Magnetic moments of BaMnP2O7 (P-1)

The starting structure is Materials Project mp-19194.

VASP relaxed the atoms and the lattice in PBE+U, with PBE PAW potentials (O, P, Mn_pv, Ba_sv_GW), a 520 eV cutoff, Gaussian smearing of 0.05 eV, U = 3.9 eV on Mn d and 4×3×3 k-points along the computed cell's own vectors. r2SCAN was run once at that geometry, with no U, from the same starting spins. The spins are collinear and spin–orbit coupling is left out, so no moment has an orbital part. An atom's moment is the part within a sphere round it, so the atoms' moments needn't add up to the cell's. In a test, such moments on V to Ni lay typically 0.2 to 0.4 μB from measured ordered moments. In a test, a search of spin orders like the one below ended with antiparallel spins for three in four known antiferromagnets, and with parallel ones for seven in eight ferromagnets.

Computing times, on virtual CPUs of a shared Intel Xeon server
Method | k-points | Work | Runs | Total CPU time
PBE+U (VASP) | 4×3×3 | 1 cell of 22 atoms, relaxed | 5 | 1.8 h
r2SCAN (VASP) | 4×3×3 | 1 cell of 22 atoms, fixed geometry | 1 | 40 min
A total includes any relaxation, mostly from another method's geometry, and further runs for band edges, spin states, other properties or references, whose cells and meshes can differ.

The PBE+U formation energy is against the pure elements, each relaxed by the same method but with no U on Mn. It includes the fitted corrections of Wang et al. (2021) that the Materials Project uses: −0.687 eV for each O and −1.668 eV for each Mn. In a test on known compounds, such values lay typically 0.05 eV per atom from measured enthalpies, and over 0.18 in one case of ten. It doesn't show whether the crystal is stable against other compounds.

Net spin moment of the 22-atom cell: PBE+U gives 0.00 μB, r2SCAN gives 0.00 μB
Formation energy: PBE+U gives −2.928 eV/atom
Volume: PBE+U gives 13.91 Å³ per atom

In PBE+U the state given has antiparallel spins that cancel, and a gap at the computed k-points. Its spins started with sizes of 5 μB on Mn. The crystal was first relaxed from a start with parallel spins, and one other pattern of signs was then tried at that geometry. That lay 2 meV per atom of Mn below the first state, so it was relaxed in its turn and is the one given. The first had parallel spins, with a net moment of 10.00 μB for this cell. So small a difference leaves the true order open. The relaxation kept the symmetry of the atoms and their starting spins. Any distortions of under 0.02 Å were then averaged out.

The crystal is triclinic (P-1). Its 22-atom cell in JSON:
{"lattice_angstrom": [[5.52, -0.0181, 0.002], [-0.5035, 7.4047, -0.0107], [-0.144, -1.6844, 7.4891]], "species": ["O", "O", "O", "O", "O", "O", "O", "O", "O", "O", "O", "O", "O", "O", "P", "P", "P", "P", "Mn", "Mn", "Ba", "Ba"], "fractional": [[0.5462, 0.2721, 0.3891], [0.4538, 0.7279, 0.6109], [0.7782, 0.9929, 0.7381], [0.2218, 0.0071, 0.2619], [0.0979, 0.3315, 0.4], [0.9021, 0.6685, 0.6], [0.7323, 0.8714, 0.4069], [0.2677, 0.1286, 0.5931], [0.0794, 0.3912, 0.8051], [0.9206, 0.6088, 0.1949], [0.5407, 0.3811, 0.8018], [0.4593, 0.6189, 0.1982], [0.2825, 0.1458, 0.9269], [0.7175, 0.8542, 0.0731], [0.7051, 0.7331, 0.2099], [0.2949, 0.2669, 0.7901], [0.7127, 0.8171, 0.6014], [0.2873, 0.1829, 0.3986], [0.1985, 0.6211, 0.3982], [0.8015, 0.3789, 0.6018], [0.2158, 0.7765, 0.9378], [0.7842, 0.2235, 0.0622]]}

Spin moments in μB, in the same order of atoms:
PBE+U: −0.01 0.01 0.00 0.00 0.00 0.00 0.00 0.00 −0.02 0.02 −0.02 0.02 0.00 0.00 0.01 −0.01 0.00 0.00 4.64 −4.64 0.00 0.00
r2SCAN: −0.02 0.02 0.00 0.00 0.01 −0.01 0.00 0.00 −0.02 0.02 −0.03 0.03 0.00 0.00 0.01 −0.01 0.00 0.00 4.57 −4.57 0.00 0.00